Relaxed structures: WMoGeSi3

Biaxial strain was applied to WMoGeSi3 in the (001) plane. Positive strain is tensile. The atoms and the rest of the lattice relaxed, so that the only stress is the imposed one.

WMoGeSi3 (P4mm), relaxed in optB88-vdW (VASP):
{"group": "P4mm", "cell": {"a": 3.268, "c": 8.017}, "sites": [["Ge", "1b", 0.5, 0.5, 0.8377], ["Mo", "1a", 0, 0, 0.0079], ["Si", "1a", 0, 0, 0.3333], ["Si", "1a", 0, 0, 0.6561], ["Si", "1b", 0.5, 0.5, 0.1681], ["W", "1b", 0.5, 0.5, 0.4969]]}

WMoGeSi3 (P4mm), +0.75% biaxial strain in the (001) plane, relaxed in r2SCAN (VASP):
{"group": "P4mm", "cell": {"a": 3.26, "c": 7.894}, "sites": [["Ge", "1b", 0.5, 0.5, 0.8371], ["Mo", "1a", 0, 0, 0.006], ["Si", "1a", 0, 0, 0.3334], ["Si", "1a", 0, 0, 0.658], ["Si", "1b", 0.5, 0.5, 0.168], ["W", "1b", 0.5, 0.5, 0.4975]]}

WMoGeSi3 (P4mm), +0.75% biaxial strain in the (001) plane, relaxed in PBEsol (GPAW):
{"group": "P4mm", "cell": {"a": 3.249, "c": 7.902}, "sites": [["Ge", "1b", 0.5, 0.5, 0.8371], ["Mo", "1a", 0, 0, 0.0056], ["Si", "1a", 0, 0, 0.3329], ["Si", "1a", 0, 0, 0.659], ["Si", "1b", 0.5, 0.5, 0.1679], ["W", "1b", 0.5, 0.5, 0.4976]]}

WMoGeSi3 (P4mm), +1.5% biaxial strain in the (001) plane, relaxed in r2SCAN (VASP):
{"group": "P4mm", "cell": {"a": 3.284, "c": 7.874}, "sites": [["Ge", "1b", 0.5, 0.5, 0.8374], ["Mo", "1a", 0, 0, 0.0057], ["Si", "1a", 0, 0, 0.3335], ["Si", "1a", 0, 0, 0.658], ["Si", "1b", 0.5, 0.5, 0.1679], ["W", "1b", 0.5, 0.5, 0.4975]]}

WMoGeSi3 (P4mm), +1.5% biaxial strain in the (001) plane, relaxed in PBEsol (GPAW):
{"group": "P4mm", "cell": {"a": 3.274, "c": 7.881}, "sites": [["Ge", "1b", 0.5, 0.5, 0.8372], ["Mo", "1a", 0, 0, 0.0054], ["Si", "1a", 0, 0, 0.333], ["Si", "1a", 0, 0, 0.659], ["Si", "1b", 0.5, 0.5, 0.1679], ["W", "1b", 0.5, 0.5, 0.4976]]}

WMoGeSi3 (P4mm), +2.25% biaxial strain in the (001) plane, relaxed in r2SCAN (VASP):
{"group": "P4mm", "cell": {"a": 3.309, "c": 7.855}, "sites": [["Ge", "1b", 0.5, 0.5, 0.8376], ["Mo", "1a", 0, 0, 0.0055], ["Si", "1a", 0, 0, 0.3336], ["Si", "1a", 0, 0, 0.658], ["Si", "1b", 0.5, 0.5, 0.1678], ["W", "1b", 0.5, 0.5, 0.4975]]}

WMoGeSi3 (P4mm), +2.25% biaxial strain in the (001) plane, relaxed in PBEsol (GPAW):
{"group": "P4mm", "cell": {"a": 3.298, "c": 7.862}, "sites": [["Ge", "1b", 0.5, 0.5, 0.8373], ["Mo", "1a", 0, 0, 0.0051], ["Si", "1a", 0, 0, 0.3331], ["Si", "1a", 0, 0, 0.6591], ["Si", "1b", 0.5, 0.5, 0.1678], ["W", "1b", 0.5, 0.5, 0.4976]]}

WMoGeSi3 (P4mm), +2.25% biaxial strain in the (001) plane, relaxed in optB88-vdW (VASP):
{"group": "P4mm", "cell": {"a": 3.341, "c": 7.952}, "sites": [["Ge", "1b", 0.5, 0.5, 0.8382], ["Mo", "1a", 0, 0, 0.0071], ["Si", "1a", 0, 0, 0.3337], ["Si", "1a", 0, 0, 0.6563], ["Si", "1b", 0.5, 0.5, 0.1678], ["W", "1b", 0.5, 0.5, 0.497]]}

WMoGeSi3 (P4mm), +2.25% biaxial strain in the (001) plane, other dimensions held, relaxed in r2SCAN (VASP):
{"group": "P4mm", "cell": {"a": 3.309, "c": 7.915}, "sites": [["Ge", "1b", 0.5, 0.5, 0.8378], ["Mo", "1a", 0, 0, 0.006], ["Si", "1a", 0, 0, 0.3337], ["Si", "1a", 0, 0, 0.6573], ["Si", "1b", 0.5, 0.5, 0.1678], ["W", "1b", 0.5, 0.5, 0.4974]]}

WMoGeSi3 (P4mm), +2.25% biaxial strain in the (001) plane, other dimensions held, relaxed in PBEsol (GPAW):
{"group": "P4mm", "cell": {"a": 3.298, "c": 7.924}, "sites": [["Ge", "1b", 0.5, 0.5, 0.8375], ["Mo", "1a", 0, 0, 0.0056], ["Si", "1a", 0, 0, 0.3332], ["Si", "1a", 0, 0, 0.6584], ["Si", "1b", 0.5, 0.5, 0.1678], ["W", "1b", 0.5, 0.5, 0.4975]]}
